Computed properties of MgZnGaPN4 (Pc)

This crystal was modelled from Mg2GaPN4 (Pmn21) by replacing 50% of the Mg by Zn in an ordered pattern.

Method
We optimised the atoms and lattice with plane-wave HSE06 in our DFT code, keeping the symmetry. We then ran the hybrid DD-r2SCANH+SOC (our DFT code) on the result. For comparison we relaxed it with r2SCAN (our DFT code).

Computing times, on virtual CPUs of a shared AMD EPYC server
Method | k-points | One run
HSE06 (our DFT code) | 3×3×3 | 88 s on 1 CPU
r2SCAN (our DFT code) | 4×5×5 | 87 s on 1 CPU
MGGAC (VASP) | 4×5×5 | not given
r2SCAN+D3(BJ)-ATM (our DFT code) | 4×5×5 | 40 s on 1 CPU
DD-r2SCANH+SOC (our DFT code) | 3×3×3 | 4 min on 4 CPUs
One run is the wall time to compute the 16-atom cell from scratch, at fixed geometry with those k-points, plus any analysis of its bands, orbitals and charges, which differs between methods. One run of DD-r2SCANH+SOC (our DFT code) leaves out the run for its permittivity. Semilocal runs correct the energies, forces and stresses of HSE06 (our DFT code) for a coarse k-mesh, and a single run's time leaves them out.

The formation energy's elemental references include orthorhombic P. DD-r2SCANH is a dielectric-dependent global hybrid on r2SCAN, whose share of exact exchange is 1/ε∞. By the cell's electronic permittivity in r2SCAN, 1/ε∞ is 21.3%. The HSE06 k-mesh is coarse, which can put its gap about 0.05 eV off.

Structure
data_MgZnGaPN4
_symmetry_space_group_name_H-M 'Pc'
_symmetry_Int_Tables_number 7
_cell_length_a 5.088
_cell_length_b 5.567
_cell_length_c 7.933
_cell_angle_alpha 90
_cell_angle_beta 129.81
_cell_angle_gamma 90
loop_
_atom_site_label
_atom_site_fract_x
_atom_site_fract_y
_atom_site_fract_z
N1 0.1145 0.6088 0.0018
N2 0.6671 0.6592 0.4976
N3 0.314 0.1855 0.2238
N4 0.8704 0.1906 0.7761
Zn1 0.2422 0.1698 0.7481
Mg1 0.7517 0.1667 0.2527
P1 0.9918 0.6658 0.4998
Ga1 0.4937 0.6452 0

Properties
Property | HSE06 | r2SCAN | DD-r2SCANH+SOC
Band gap (eV) | 3.91 | 2.94 | 4.64
Formation energy (eV/atom) | −0.691 | −0.782 | n/a
Volume per atom (Å³) | 10.79 | 10.79 | n/a
Bulk modulus (GPa) | 185 | 184 | n/a

In HSE06 the gap is direct.

Stability
At 0 K, PBEsol in our DFT code finds no imaginary vibration at the zone centre. Its HSE06 energy of mixing from Mg2GaPN4 and Zn2GaPN4 in the Pmn21 structure is −5 meV/atom.